Relaxed structures: Pt3Au7

In Pt3Au7, every Au atom was replaced by Co, Cu or Ag. Each began in the structure of Pt3Au7, and the atoms and the lattice relaxed within its symmetry.

Pt3Au7 (Amm2), relaxed in PBEsol (VASP):
{"group": "Amm2", "cell": {"a": 4.081, "b": 4.025, "c": 19.914}, "sites": [["Au", "2a", 0, 0, 0.3979], ["Au", "2a", 0, 0, 0.6014], ["Au", "2a", 0, 0, 0.7994], ["Au", "2a", 0, 0, 0.9982], ["Au", "2b", 0.5, 0, 0.1008], ["Au", "2b", 0.5, 0, 0.4978], ["Au", "2b", 0.5, 0, 0.7014], ["Pt", "2a", 0, 0, 0.2016], ["Pt", "2b", 0.5, 0, 0.2998], ["Pt", "2b", 0.5, 0, 0.8973]]}

Pt3Cu7 (Amm2), held on the lattice of Pt3Au7, relaxed in PBEsol (VASP) (doubtful: a control may not isolate what it is meant to, or may not be quite as described):
{"group": "Amm2", "cell": {"a": 4.081, "b": 4.025, "c": 19.914}, "sites": [["Cu", "2a", 0, 0, 0.0334], ["Cu", "2a", 0, 0, 0.2003], ["Cu", "2a", 0, 0, 0.3675], ["Cu", "2a", 0, 0, 0.6135], ["Cu", "2b", 0.5, 0, 0.2878], ["Cu", "2b", 0.5, 0, 0.5334], ["Cu", "2b", 0.5, 0, 0.8672], ["Pt", "2a", 0, 0, 0.7904], ["Pt", "2b", 0.5, 0, 0.1102], ["Pt", "2b", 0.5, 0, 0.7007]]}
